Crystal record: NaBiSeTe (R3m)

This crystal was built from NaSbSeTe (R3m; itself made from PbTe by substitution) by replacing Sb by Bi.

Method
PBEsol: plane-wave DFT (VASP), gave the structure
G0W0@PBE: many-body GW (VASP), at the PBEsol geometry
PET-MAD-S 1.6: machine-learned potential, relaxed for itself

Computing times, on virtual CPUs of a shared server
Method | k-points | One run
PBEsol (VASP) | 8×8×8 | not given
r2SCAN (GPAW) | 8×8×8 | 8.9 min on 2 CPUs
HSE06@PBE (GPAW) | 4×4×4 | 2.6 min on 2 CPUs
G0W0@PBE (VASP) | 4×4×4 | not given
PET-MAD-S 1.6 | n/a | under 1 s on 1 CPU
One run is the wall time to compute the 4-atom cell from scratch, at fixed geometry with those k-points, plus any analysis of its bands, orbitals and charges, which differs between methods.

The G0W0@PBE gap is rough, as its k-mesh is coarse. Spin-orbit coupling is left out of the properties listed below, though the crystal holds Bi and Te.

Structure
data_NaBiSeTe
_symmetry_space_group_name_H-M 'R3m'
_symmetry_Int_Tables_number 160
_cell_length_a 4.298
_cell_length_b 4.298
_cell_length_c 21.861
_cell_angle_alpha 90
_cell_angle_beta 90
_cell_angle_gamma 120
loop_
_atom_site_label
_atom_site_fract_x
_atom_site_fract_y
_atom_site_fract_z
Na1 0 0 0.2587
Se1 0 0 0.0025
Bi1 0 0 0.7439
Te1 0 0 0.495

Na has 3 Se at 3.00 and 3 Te at 3.26 Å; Bi has 3 Se at 2.97 and 3 Te at 3.09 Å.

Properties
Property | PBEsol | G0W0@PBE | PET-MAD-S 1.6
Band gap (eV) | 1.13 | 1.74 | n/a
Formation energy (eV/atom) | −0.620 | n/a | −0.751
Volume per atom (Å³) | 29.15 | n/a | 30.03
Bulk modulus (GPa) | 33 | n/a | 32
Harmonic-mean electron mass (m_e) | 0.140 | n/a | n/a
Shear modulus (GPa) | 19 | n/a | 19

In PBEsol the gap is indirect; the valence edge is mainly Se p and Te p; the conduction edge is mainly Bi p.

Stability
At 0 K, PBEsol finds no imaginary vibration at the zone centre.